Relaxed structures: CaMgGa2Al

In CaMgGa2Al, every Ga atom was replaced by Si, Zn or Ge. Each began in the structure of CaMgGa2Al, and the atoms and the lattice relaxed within its symmetry.

CaMgSi2Al (I-4m2), relaxed in PBEsol (doubtful: two programs disagree under PBEsol):
{"group": "I-4m2", "cell": {"a": 4.203, "c": 11.098}, "sites": [["Al", "2d", 0, 0.5, 0.75], ["Ca", "2a", 0, 0, 0], ["Mg", "2c", 0, 0.5, 0.25], ["Si", "4e", 0, 0, 0.3916]]}

CaMgGe2Al (I-4m2), relaxed in PBEsol:
{"group": "I-4m2", "cell": {"a": 4.219, "c": 11.66}, "sites": [["Al", "2d", 0, 0.5, 0.75], ["Ca", "2a", 0, 0, 0], ["Ge", "4e", 0, 0, 0.3891], ["Mg", "2c", 0, 0.5, 0.25]]}

CaMgSi2Al (I-4m2), held on the lattice of CaMgGa2Al, relaxed in r2SCAN:
{"group": "I-4m2", "cell": {"a": 4.277, "c": 11.396}, "sites": [["Al", "2d", 0, 0.5, 0.75], ["Ca", "2a", 0, 0, 0], ["Mg", "2c", 0, 0.5, 0.25], ["Si", "4e", 0, 0, 0.3903]]}

CaMgSi2Al (I-4m2), held on the lattice of CaMgGa2Al, relaxed in PBEsol:
{"group": "I-4m2", "cell": {"a": 4.25, "c": 11.388}, "sites": [["Al", "2d", 0, 0.5, 0.75], ["Ca", "2a", 0, 0, 0], ["Mg", "2c", 0, 0.5, 0.25], ["Si", "4e", 0, 0, 0.3918]]}
